Orthorhombic Sn3PbS3Se from first principles

This crystal was derived from Pb4S3Se (Pmmm; itself made from PbS by substitution) by replacing 75% of the Pb by Sn in an ordered pattern.

How was it computed?
Structure relaxed by r2SCAN in our DFT code. Relaxed separately: PBEsol (our DFT code) and the machine-learned potential PET-OMat-S.

Computing times, on virtual CPUs of a shared AMD EPYC server
Method | k-points | One run
r2SCAN (our DFT code) | 6×4×3 | 68 s on 1 CPU
PBEsol (our DFT code) | 6×4×3 | 31 s on 1 CPU
r2SCAN+SOC (our DFT code) | 6×4×3 | 33 s on 2 CPUs
HSE06 (PySCF) | 4×3×2 | not given
HISS+SOC (our DFT code) | 4×3×2 | 3 min on 2 CPUs
PET-OMat-S | n/a | under 1 s on 1 CPU
One run is the wall time to compute the 8-atom cell from scratch, at fixed geometry with those k-points, plus any analysis of its bands, orbitals and charges, which differs between methods. Semilocal runs correct the energies, forces and stresses of HISS+SOC (our DFT code) for a coarse k-mesh, and a single run's time leaves them out.

The formation energy's elemental references include the S8 molecule.

What does the calculation predict?
Property | Method and value
Formation energy (eV/atom) | r2SCAN gives −0.472, PBEsol gives −0.483, PET-OMat-S gives −0.453
Volume per atom (Å³) | r2SCAN gives 25.64, PBEsol gives 24.74, PET-OMat-S gives 26.19

It has no band gap in r2SCAN. It has none in HISS+SOC either.

What is known of its stability?
The polar vibrations of monochalcogenides of Ge, Sn or Pb are sensitive to the pseudopotential, the basis and, with a narrow gap or none, the k-mesh. Under one functional, two programs can differ on them by tens of cm⁻¹, and even on whether the cell is stable, so a difference between methods needn't come from the functional. At 0 K, r2SCAN finds it unstable, with imaginary vibration at the zone centre (down to 123i cm⁻¹).

Where are the atoms?
The crystal is orthorhombic (Pmmm). Its primitive cell in extended XYZ format, in Å:
8
Lattice="4.1625 0 0 0 5.9167 0 0 0 8.3277" pbc="T T T"
S 0 2.958 4.164
S 2.081 0 2.031
S 2.081 0 6.297
Se 0 2.958 0
Sn 0 0 0
Sn 2.081 2.958 6.192
Sn 2.081 2.958 2.135
Pb 0 0 4.164

Sn has 4 S at 2.91 to 2.96 and 2 Se at 2.96 to 2.98 Å; Pb has 6 S at 2.96 to 2.98 Å.